Relaxed structures: Ag3Cu3Sn2

Shear strain was applied to Ag3Cu3Sn2 between [010] and [100]. The strain is the decrease of the right angle between them, in hundredths of a radian. Indices refer to the conventional cell of the ordered crystal (Pm). Only the atoms relaxed in the strained cells.

Ag3Cu3Sn2 (Pm), +1.5% shear strain between [010] and [100], relaxed in PBEsol (VASP):
8
Lattice="0.0381 5.0744 -0.0217 -4.5218 -0.0339 0.0001 0.0012 0.1309 5.6075" pbc="T T T"
Sn -4.489 3.219 0.067
Cu -0.008 0.848 1.396
Ag -2.23 4.38 1.388
Sn -2.254 1.817 2.724
Cu -4.488 3.512 2.784
Ag 0.004 0.908 4.199
Ag -2.219 4.282 4.2
Cu -2.246 1.719 5.586

Ag3Cu3Sn2 (Pm), +3% shear strain between [010] and [100], relaxed in PBEsol (VASP):
8
Lattice="0.0761 5.0744 -0.0217 -4.5218 -0.0678 0.0003 0.0023 0.1309 5.6075" pbc="T T T"
Sn -4.457 3.185 0.067
Cu -0.013 0.847 1.397
Ag -2.197 4.363 1.387
Sn -2.248 1.799 2.724
Cu -4.455 3.482 2.784
Ag 0.008 0.908 4.2
Ag -2.179 4.264 4.199
Cu -2.231 1.701 5.586

Ag3Cu3Sn2 (Pm), +4.5% shear strain between [010] and [100], relaxed in PBEsol (VASP):
8
Lattice="0.1142 5.0744 -0.0217 -4.5218 -0.1017 0.0004 0.0035 0.1309 5.6075" pbc="T T T"
Sn -4.425 3.152 0.068
Cu -0.019 0.846 1.396
Ag -2.166 4.344 1.387
Sn -2.242 1.78 2.724
Cu -4.422 3.455 2.784
Ag 0.012 0.91 4.2
Ag -2.138 4.247 4.199
Cu -2.216 1.682 5.587
